Relaxed structures: Mg2SiO4

One point defect at a time was put into Mg2SiO4: Mg vacancy (site 2 of 3); Si vacancy; Li interstitial. The perfect cell has 28 atoms. Its lattice was held, and the atoms relaxed.

Mg2SiO4 (Imma), relaxed in PBEsol (VASP):
{"group": "Imma", "cell": {"a": 5.712, "b": 11.46, "c": 8.261}, "sites": [["Mg", "4b", 0, 0, 0.5], ["Mg", "4e", 0, 0.25, 0.5292], ["Mg", "8g", 0.25, 0.1277, 0.25], ["O", "4e", 0, 0.25, 0.2828], ["O", "4e", 0, 0.25, 0.7822], ["O", "8h", 0, 0.0091, 0.7546], ["O", "16j", 0.2399, 0.1227, 0.9931], ["Si", "8h", 0, 0.1194, 0.8831]]}

A neutral Mg vacancy (site 2 of 3) in Mg2SiO4 (Imma), 28-atom cell, spin-polarized, relaxed in PBEsol (VASP):
{"group": "Imm2", "cell": {"a": 5.712, "b": 11.46, "c": 8.261}, "sites": [["Mg", "2a", 0, 0, 0.4689], ["Mg", "4d", 0, 0.2607, 0.5064], ["Mg", "8e", 0.2457, 0.1262, 0.752], ["O", "2a", 0, 0, 0.2169], ["O", "2a", 0, 0, 0.7168], ["O", "2b", 0, 0.5, 0.2605], ["O", "2b", 0, 0.5, 0.7964], ["O", "4d", 0, 0.2385, 0.2475], ["O", "4d", 0, 0.2624, 0.7541], ["O", "8e", 0.2291, 0.1309, 0.9973], ["O", "8e", 0.2411, 0.3694, 0.9985], ["Si", "4d", 0, 0.1294, 0.116], ["Si", "4d", 0, 0.3708, 0.886]]}

A neutral Li interstitial in Mg2SiO4 (Imma), 28-atom cell, relaxed in PBEsol (VASP):
{"group": "Imm2", "cell": {"a": 5.712, "b": 11.46, "c": 8.261}, "sites": [["Li", "2a", 0, 0, 0.0687], ["Mg", "2a", 0, 0, 0.5302], ["Mg", "2b", 0, 0.5, 0.4671], ["Mg", "4d", 0, 0.2534, 0.4985], ["Mg", "8e", 0.2448, 0.3758, 0.7576], ["O", "2a", 0, 0, 0.2814], ["O", "2a", 0, 0, 0.7749], ["O", "2b", 0, 0.5, 0.2178], ["O", "2b", 0, 0.5, 0.7157], ["O", "4d", 0, 0.2497, 0.7467], ["O", "4d", 0, 0.257, 0.2486], ["O", "8e", 0.2295, 0.1238, 0.9921], ["O", "8e", 0.2403, 0.3711, 0.007], ["Si", "4d", 0, 0.136, 0.8666], ["Si", "4d", 0, 0.3683, 0.1193]]}
